Relaxed structures: BaTiO3

In BaTiO3, every Ba atom was replaced by Mg, Ge or Sn. Each began in the structure of BaTiO3, and the atoms and the lattice relaxed within its symmetry.

BaTiO3 (I4/m), relaxed in PBEsol (VASP):
{"group": "I4/m", "cell": {"a": 12.496, "c": 3.823}, "sites": [["Ba", "8h", 0.1453, 0.8392, 0], ["O", "8h", 0.028, 0.6063, 0], ["O", "8h", 0.0294, 0.2205, 0.5], ["O", "8h", 0.1621, 0.697, 0.5], ["Ti", "8h", 0.0272, 0.6455, 0.5]]}

MgTiO3 (I4/m), relaxed in PBEsol (VASP):
{"group": "I4/m", "cell": {"a": 12.941, "c": 3.2}, "sites": [["Mg", "8h", 0.1612, 0.2083, 0], ["O", "8h", 0.0575, 0.6049, 0], ["O", "8h", 0.0617, 0.2296, 0.5], ["O", "8h", 0.1573, 0.7465, 0.5], ["Ti", "8h", 0.0348, 0.6719, 0.5]]}

GeTiO3 (I4/m), unstable to distortion according to a learned potential, relaxed in PBEsol (VASP):
{"group": "I4/m", "cell": {"a": 12.154, "c": 3.682}, "sites": [["Ge", "8h", 0.146, 0.1871, 0], ["O", "8h", 0.0283, 0.6045, 0], ["O", "8h", 0.0567, 0.2362, 0.5], ["O", "8h", 0.1717, 0.7088, 0.5], ["Ti", "8h", 0.0318, 0.6474, 0.5]]}

SnTiO3 (I4/m), relaxed in PBEsol (VASP):
{"group": "I4/m", "cell": {"a": 12.261, "c": 3.745}, "sites": [["O", "8h", 0.0247, 0.605, 0], ["O", "8h", 0.0539, 0.2406, 0.5], ["O", "8h", 0.1684, 0.7117, 0.5], ["Sn", "8h", 0.1425, 0.1723, 0], ["Ti", "8h", 0.0346, 0.6438, 0.5]]}
